Relaxed structures: Ga2Se2Te

Superlattices of Ga2Se2Te and Ga2Se2S were built with (001) interfaces. Each has n planes of Te and then n of S, and n was varied. Each stands free: its atoms and lattice relaxed, so the two kinds of layer share one in-plane lattice. The two pure crystals are given unstrained, in the same structure.

Ga4Se4TeS (Imm2), 1 + 1 superlattice, relaxed in PBEsol (GPAW):
{"group": "Imm2", "cell": {"a": 7.005, "b": 7.243, "c": 10.983}, "sites": [["Ga", "4c", 0.2343, 0, 0.2498], ["Ga", "4d", 0, 0.2719, 0.9965], ["S", "2b", 0, 0.5, 0.6336], ["Se", "4c", 0.2403, 0, 0.471], ["Se", "4d", 0, 0.2521, 0.2176], ["Te", "2a", 0, 0, 0.8475]]}

Ga4Se4TeS (Imm2), 1 + 1 superlattice, relaxed in HSE06 (VASP):
{"group": "Imm2", "cell": {"a": 7.035, "b": 7.332, "c": 11.118}, "sites": [["Ga", "4c", 0.2356, 0.5, 0.2494], ["Ga", "4d", 0, 0.2273, 0.9975], ["S", "2a", 0, 0, 0.6382], ["Se", "4c", 0.2453, 0.5, 0.4675], ["Se", "4d", 0, 0.254, 0.2149], ["Te", "2b", 0, 0.5, 0.8539]]}

Ga4Se4TeS (Pmm2), 2 + 2 superlattice, relaxed in PBEsol (GPAW):
{"group": "Pmm2", "cell": {"a": 7.114, "b": 7.119, "c": 10.984}, "sites": [["Ga", "2e", 0.229, 0, 0.0063], ["Ga", "2f", 0.2658, 0.5, 0.4974], ["Ga", "2g", 0, 0.2738, 0.2509], ["Ga", "2h", 0.5, 0.2368, 0.7525], ["S", "1b", 0, 0.5, 0.611], ["S", "1d", 0.5, 0.5, 0.8679], ["Se", "2e", 0.2477, 0, 0.785], ["Se", "2f", 0.2598, 0.5, 0.2765], ["Se", "2g", 0, 0.2579, 0.03], ["Se", "2h", 0.5, 0.246, 0.5312], ["Te", "1a", 0, 0, 0.4013], ["Te", "1c", 0.5, 0, 0.1589]]}

Ga4Se4TeS (Pmm2), 2 + 2 superlattice, relaxed in HSE06 (VASP):
{"group": "Pmm2", "cell": {"a": 7.166, "b": 7.173, "c": 11.113}, "sites": [["Ga", "2e", 0.228, 0, 0.0047], ["Ga", "2f", 0.2643, 0.5, 0.4983], ["Ga", "2g", 0, 0.2744, 0.2501], ["Ga", "2h", 0.5, 0.2378, 0.7527], ["S", "1b", 0, 0.5, 0.6069], ["S", "1d", 0.5, 0.5, 0.8627], ["Se", "2e", 0.2526, 0, 0.787], ["Se", "2f", 0.2545, 0.5, 0.2804], ["Se", "2g", 0, 0.2534, 0.0324], ["Se", "2h", 0.5, 0.2516, 0.5347], ["Te", "1a", 0, 0, 0.396], ["Te", "1c", 0.5, 0, 0.1524]]}

Ga2Se2S (I41md), relaxed in r2SCAN (VASP):
{"group": "I4_1md", "cell": {"a": 7.004, "c": 11.255}, "sites": [["Ga", "8b", 0, 0.2372, 0.7465], ["S", "4a", 0, 0, 0.3846], ["Se", "8b", 0, 0.245, 0.9614]]}

Ga2Se2S (I41md), relaxed in PBEsol (GPAW):
{"group": "I4_1md", "cell": {"a": 6.98, "c": 11.231}, "sites": [["Ga", "8b", 0, 0.2367, 0.7467], ["S", "4a", 0, 0, 0.381], ["Se", "8b", 0, 0.2413, 0.963]]}
